Relaxed structures: Pd4Ag3

The outermost plane of Ag on both faces of a (101) film of Pd4Ag3 was replaced by Mg, Zn or Au. The film has 21 atoms in its cell. They relaxed, at the in-plane lattice that an earlier step gave it.

A (101) film of Pd4Ag3, about 8 Å thick ({771} on the underlying cubic axes), relaxed in PBEsol:
21
Lattice="2.7734 0 0 -1.3867 14.0645 0 0 0 20.8813" pbc="T T F"
Pd 1.387 1.87 6.699
Ag 1.387 5.687 6.892
Pd 1.387 9.898 7.396
Ag 1.387 13.749 7.643
Pd 0 3.676 8.136
Ag 0 7.697 8.322
Pd 0 11.678 8.853
Pd 1.387 1.605 9.312
Ag 1.387 5.538 9.678
Pd 1.387 9.553 10.005
Ag 1.387 13.517 10.441
Pd 0 3.418 10.876
Ag 0 7.433 11.203
Pd 0 11.366 11.569
Pd 1.387 1.293 12.029
Ag 1.387 5.273 12.559
Pd 1.387 9.294 12.745
Ag 1.387 13.286 13.238
Pd 0 3.073 13.485
Ag 0 7.284 13.989
Pd 0 11.1 14.182

A (101) film of Pd4Ag3, about 8 Å thick ({771} on the underlying cubic axes), relaxed in r2SCAN:
21
Lattice="2.7734 0 0 -1.3867 14.0645 0 0 0 20.8813" pbc="T T F"
Pd 1.387 1.874 6.632
Ag 1.387 5.688 6.798
Pd 1.387 9.91 7.342
Ag 1.387 13.734 7.584
Pd 0 3.696 8.096
Ag 0 7.7 8.272
Pd 0 11.68 8.848
Pd 1.387 1.609 9.278
Ag 1.387 5.546 9.654
Pd 1.387 9.541 9.993
Ag 1.387 13.517 10.441
Pd 0 3.43 10.888
Ag 0 7.424 11.227
Pd 0 11.362 11.603
Pd 1.387 1.29 12.033
Ag 1.387 5.271 12.609
Pd 1.387 9.274 12.785
Ag 1.387 13.301 13.297
Pd 0 3.061 13.539
Ag 0 7.282 14.083
Pd 0 11.097 14.25

A (101) film of Pd4Ag3, about 8 Å thick ({771} on the underlying cubic axes), with Mg for the outermost Ag, relaxed in PBEsol:
21
Lattice="2.7734 0 0 -1.3867 14.0645 0 0 0 20.4869" pbc="T T F"
Pd 1.387 1.911 6.503
Mg 1.387 5.545 6.746
Pd 1.387 9.883 7.171
Ag 1.387 13.778 7.452
Pd 0 3.72 7.939
Ag 0 7.68 8.075
Pd 0 11.676 8.635
Pd 1.387 1.609 9.13
Ag 1.387 5.531 9.512
Pd 1.387 9.552 9.787
Ag 1.387 13.517 10.243
Pd 0 3.419 10.7
Ag 0 7.44 10.975
Pd 0 11.361 11.356
Pd 1.387 1.294 11.852
Ag 1.387 5.291 12.412
Pd 1.387 9.251 12.548
Ag 1.387 13.257 13.035
Pd 0 3.087 13.316
Mg 0 7.426 13.74
Pd 0 11.06 13.984

A (101) film of Pd4Ag3, about 8 Å thick ({771} on the underlying cubic axes), with Mg for the outermost Ag, relaxed in r2SCAN:
21
Lattice="2.7734 0 0 -1.3867 14.0645 0 0 0 20.4869" pbc="T T F"
Pd 1.387 1.914 6.434
Mg 1.387 5.531 6.681
Pd 1.387 9.894 7.121
Ag 1.387 13.766 7.396
Pd 0 3.74 7.89
Ag 0 7.675 8.017
Pd 0 11.679 8.629
Pd 1.387 1.615 9.097
Ag 1.387 5.536 9.495
Pd 1.387 9.537 9.775
Ag 1.387 13.517 10.243
Pd 0 3.434 10.712
Ag 0 7.434 10.992
Pd 0 11.356 11.39
Pd 1.387 1.292 11.858
Ag 1.387 5.295 12.47
Pd 1.387 9.231 12.596
Ag 1.387 13.269 13.091
Pd 0 3.077 13.366
Mg 0 7.439 13.806
Pd 0 11.056 14.053

A (101) film of Pd4Ag3, about 8 Å thick ({771} on the underlying cubic axes), with Zn for the outermost Ag, relaxed in PBEsol:
21
Lattice="2.7734 0 0 -1.3867 14.0645 0 0 0 20.4869" pbc="T T F"
Pd 1.387 1.889 6.511
Zn 1.387 5.603 6.943
Pd 1.387 9.891 7.165
Ag 1.387 13.775 7.464
Pd 0 3.747 7.904
Ag 0 7.659 8.029
Pd 0 11.68 8.639
Pd 1.387 1.643 9.129
Ag 1.387 5.506 9.567
Pd 1.387 9.558 9.766
Ag 1.387 13.517 10.243
Pd 0 3.412 10.721
Ag 0 7.464 10.92
Pd 0 11.328 11.358
Pd 1.387 1.291 11.848
Ag 1.387 5.311 12.458
Pd 1.387 9.223 12.582
Ag 1.387 13.26 13.023
Pd 0 3.079 13.322
Zn 0 7.368 13.544
Pd 0 11.082 13.976

A (101) film of Pd4Ag3, about 8 Å thick ({771} on the underlying cubic axes), with Zn for the outermost Ag, relaxed in r2SCAN:
21
Lattice="2.7734 0 0 -1.3867 14.0645 0 0 0 20.4869" pbc="T T F"
Pd 1.387 1.889 6.442
Zn 1.387 5.602 6.871
Pd 1.387 9.91 7.108
Ag 1.387 13.761 7.409
Pd 0 3.766 7.85
Ag 0 7.668 7.973
Pd 0 11.682 8.636
Pd 1.387 1.652 9.095
Ag 1.387 5.512 9.544
Pd 1.387 9.542 9.75
Ag 1.387 13.517 10.243
Pd 0 3.428 10.736
Ag 0 7.458 10.943
Pd 0 11.319 11.392
Pd 1.387 1.289 11.851
Ag 1.387 5.303 12.514
Pd 1.387 9.204 12.637
Ag 1.387 13.274 13.078
Pd 0 3.06 13.379
Zn 0 7.368 13.616
Pd 0 11.082 14.045

A (101) film of Pd4Ag3, about 8 Å thick ({771} on the underlying cubic axes), with Au for the outermost Ag, relaxed in PBEsol:
21
Lattice="2.7734 0 0 -1.3867 14.0645 0 0 0 20.4869" pbc="T T F"
Pd 1.387 1.851 6.5
Au 1.387 5.694 6.725
Pd 1.387 9.934 7.189
Ag 1.387 13.738 7.441
Pd 0 3.669 7.935
Ag 0 7.718 8.105
Pd 0 11.686 8.665
Pd 1.387 1.608 9.109
Ag 1.387 5.526 9.511
Pd 1.387 9.565 9.798
Ag 1.387 13.517 10.243
Pd 0 3.405 10.689
Ag 0 7.444 10.976
Pd 0 11.363 11.378
Pd 1.387 1.284 11.822
Ag 1.387 5.252 12.382
Pd 1.387 9.301 12.552
Ag 1.387 13.297 13.045
Pd 0 3.036 13.298
Au 0 7.276 13.762
Pd 0 11.119 13.987

A (101) film of Pd4Ag3, about 8 Å thick ({771} on the underlying cubic axes), with Au for the outermost Ag, relaxed in r2SCAN:
21
Lattice="2.7734 0 0 -1.3867 14.0645 0 0 0 20.4869" pbc="T T F"
Pd 1.387 1.851 6.431
Au 1.387 5.703 6.626
Pd 1.387 9.952 7.132
Ag 1.387 13.72 7.379
Pd 0 3.69 7.891
Ag 0 7.725 8.057
Pd 0 11.687 8.661
Pd 1.387 1.612 9.072
Ag 1.387 5.536 9.483
Pd 1.387 9.552 9.787
Ag 1.387 13.517 10.243
Pd 0 3.418 10.699
Ag 0 7.434 11.004
Pd 0 11.359 11.415
Pd 1.387 1.283 11.826
Ag 1.387 5.245 12.43
Pd 1.387 9.281 12.596
Ag 1.387 13.315 13.107
Pd 0 3.018 13.355
Au 0 7.267 13.861
Pd 0 11.12 14.056
